Crystal record: HfZr2MoC2N2 (Cm)

HfZr2MoC2N2 was derived from HfZr2MoN4 (Cm; itself made from MoN by substitution) by making a 1 + 1 superlattice of N and C (100) planes (on the ordered crystal's own axes).

Method
The geometry is from r2SCAN (VASP, 520 eV cutoff) under symmetry constraints. Single-point runs followed with LDA (Quantum ESPRESSO). Values from PBEsol (VASP) and the machine-learned potential MACE-MPA-0 follow a separate relaxation.

Computing times, on virtual CPUs of a shared Intel Xeon server
Method | k-points | One run
r2SCAN (VASP) | 12×8×12 | not given
PBEsol (VASP) | 12×8×12 | not given
LDA (Quantum ESPRESSO) | 12×8×12 | 2.2 min on 12 CPUs
SCAN (VASP) | 12×8×12 | not given
MACE-MPA-0 | n/a | under 1 s on 1 CPU
One run is the wall time to compute the 8-atom cell from scratch, at fixed geometry with those k-points, plus any analysis of its bands, orbitals and charges, which differs between methods.

The formation energy's elemental references include diamond-cubic C. The density of states is a broadened average over interpolated bands, and can be 20% or more from the value at the Fermi level itself.

Structure
The crystal is monoclinic (Cm). Its primitive cell in POSCAR format:
HfZr2MoC2N2
1.0
0 -3.1906 0
-5.542 0 0.008
-2.7585 -1.5953 -5.5891
C N Zr Mo Hf
2 2 2 1 1
Direct
0.13 0.7875 0.74
0.6241 0.2992 0.7518
0.8798 0.2181 0.2403
0.3769 0.7054 0.2462
0.992 0.9923 0.0159
0.2508 0.2538 0.4983
0.7417 0.7408 0.5167
0.5046 0.503 0.9907

Stability
At 0 K, MACE-MPA-0 finds no imaginary vibration in a supercell of 32 atoms.

Properties
Method | Formation energy (eV/atom) | Volume per atom (Å³) | Bulk modulus (GPa) | Density of states within 0.4 eV of E_F (states/eV per atom)
r2SCAN | −0.881 | 12.36 | n/a | 0.41
PBEsol | −0.805 | 12.08 | n/a | 0.46
MACE-MPA-0 | −0.760 | 12.23 | 202 | n/a
LDA | n/a | n/a | n/a | 0.45

It has no band gap in r2SCAN, and the states at the Fermi level are mainly Mo d and Zr d.